Relaxed structures: ZrNbMo2

In ZrNbMo2, every Zr atom was replaced by Y, Er or Hf. Each began in the structure of ZrNbMo2, and the atoms and the lattice relaxed within its symmetry.

ErNbMo2 (P2/m), held on the lattice of ZrNbMo2, spin-polarized, relaxed in PBEsol:
{"group": "P2/m", "cell": {"a": 2.876, "b": 4.445, "c": 5.399, "beta": 98.72}, "sites": [["Er", "1f", 0, 0.5, 0.5], ["Mo", "2m", 0.2595, 0, 0.24], ["Nb", "1e", 0.5, 0.5, 0]]}
